Relaxed structures: ZnSnO3

Biaxial strain was applied to ZnSnO3 in the (0001) plane. Positive strain is tensile. The atoms and the rest of the lattice relaxed, so that the only stress is the imposed one.

ZnSnO3 (R32), -1.2% biaxial strain in the (0001) plane, relaxed in PBE (VASP):
{"group": "R32", "cell": {"a": 5.282, "c": 14.567}, "sites": [["O", "9d", 0, 0.3081, 0], ["O", "9e", 0, 0.7056, 0.5], ["Sn", "6c", 0, 0, 0.3972], ["Zn", "6c", 0, 0, 0.1118]]}

ZnSnO3 (R32), -2.4% biaxial strain in the (0001) plane, relaxed in PBE (VASP):
{"group": "R32", "cell": {"a": 5.218, "c": 14.719}, "sites": [["O", "9d", 0, 0.3073, 0], ["O", "9e", 0, 0.7043, 0.5], ["Sn", "6c", 0, 0, 0.3981], ["Zn", "6c", 0, 0, 0.1105]]}

ZnSnO3 (R32), -3.6% biaxial strain in the (0001) plane, relaxed in PBE (VASP):
{"group": "R32", "cell": {"a": 5.154, "c": 14.876}, "sites": [["O", "9d", 0, 0.3068, 0], ["O", "9e", 0, 0.7029, 0.5], ["Sn", "6c", 0, 0, 0.3991], ["Zn", "6c", 0, 0, 0.1092]]}

ZnSnO3 (R32), -3.6% biaxial strain in the (0001) plane, other dimensions held, relaxed in PBE (VASP):
{"group": "R32", "cell": {"a": 5.154, "c": 14.415}, "sites": [["O", "9d", 0, 0.3043, 0], ["O", "9e", 0, 0.7029, 0.5], ["Sn", "6c", 0, 0, 0.3976], ["Zn", "6c", 0, 0, 0.1103]]}
